Relaxed structures: La2Ir3GaSi4

Hydrostatic pressure was applied to La2Ir3GaSi4. The atoms and the lattice relaxed at each pressure.

La2Ir3GaSi4 (P-4m2), relaxed in PBEsol (VASP):
{"group": "P-4m2", "cell": {"a": 4.211, "c": 9.958}, "sites": [["Ga", "1b", 0.5, 0.5, 0], ["Ir", "1a", 0, 0, 0], ["Ir", "2g", 0, 0.5, 0.6206], ["La", "2g", 0, 0.5, 0.2541], ["Si", "1c", 0.5, 0.5, 0.5], ["Si", "1d", 0, 0, 0.5], ["Si", "2g", 0, 0.5, 0.8598]]}

La2Ir3GaSi4 (P-4m2), at 1.5 GPa, relaxed in r2SCAN (VASP):
{"group": "P-4m2", "cell": {"a": 4.222, "c": 9.999}, "sites": [["Ga", "1b", 0.5, 0.5, 0], ["Ir", "1a", 0, 0, 0], ["Ir", "2g", 0, 0.5, 0.6207], ["La", "2g", 0, 0.5, 0.2544], ["Si", "1c", 0.5, 0.5, 0.5], ["Si", "1d", 0, 0, 0.5], ["Si", "2g", 0, 0.5, 0.8602]]}

La2Ir3GaSi4 (P-4m2), at 1.5 GPa, relaxed in PBEsol (VASP):
{"group": "P-4m2", "cell": {"a": 4.195, "c": 9.938}, "sites": [["Ga", "1b", 0.5, 0.5, 0], ["Ir", "1a", 0, 0, 0], ["Ir", "2g", 0, 0.5, 0.6209], ["La", "2g", 0, 0.5, 0.2539], ["Si", "1c", 0.5, 0.5, 0.5], ["Si", "1d", 0, 0, 0.5], ["Si", "2g", 0, 0.5, 0.86]]}

La2Ir3GaSi4 (P-4m2), at 3 GPa, relaxed in r2SCAN (VASP):
{"group": "P-4m2", "cell": {"a": 4.207, "c": 9.978}, "sites": [["Ga", "1b", 0.5, 0.5, 0], ["Ir", "1a", 0, 0, 0], ["Ir", "2g", 0, 0.5, 0.621], ["La", "2g", 0, 0.5, 0.2543], ["Si", "1c", 0.5, 0.5, 0.5], ["Si", "1d", 0, 0, 0.5], ["Si", "2g", 0, 0.5, 0.8604]]}

La2Ir3GaSi4 (P-4m2), at 3 GPa, relaxed in PBEsol (VASP):
{"group": "P-4m2", "cell": {"a": 4.179, "c": 9.92}, "sites": [["Ga", "1b", 0.5, 0.5, 0], ["Ir", "1a", 0, 0, 0], ["Ir", "2g", 0, 0.5, 0.6213], ["La", "2g", 0, 0.5, 0.2538], ["Si", "1c", 0.5, 0.5, 0.5], ["Si", "1d", 0, 0, 0.5], ["Si", "2g", 0, 0.5, 0.8601]]}

La2Ir3GaSi4 (P-4m2), at 6 GPa, relaxed in r2SCAN (VASP):
{"group": "P-4m2", "cell": {"a": 4.178, "c": 9.939}, "sites": [["Ga", "1b", 0.5, 0.5, 0], ["Ir", "1a", 0, 0, 0], ["Ir", "2g", 0, 0.5, 0.6217], ["La", "2g", 0, 0.5, 0.2539], ["Si", "1c", 0.5, 0.5, 0.5], ["Si", "1d", 0, 0, 0.5], ["Si", "2g", 0, 0.5, 0.8606]]}

La2Ir3GaSi4 (P-4m2), at 6 GPa, relaxed in PBEsol (VASP):
{"group": "P-4m2", "cell": {"a": 4.15, "c": 9.888}, "sites": [["Ga", "1b", 0.5, 0.5, 0], ["Ir", "1a", 0, 0, 0], ["Ir", "2g", 0, 0.5, 0.622], ["La", "2g", 0, 0.5, 0.2535], ["Si", "1c", 0.5, 0.5, 0.5], ["Si", "1d", 0, 0, 0.5], ["Si", "2g", 0, 0.5, 0.8603]]}
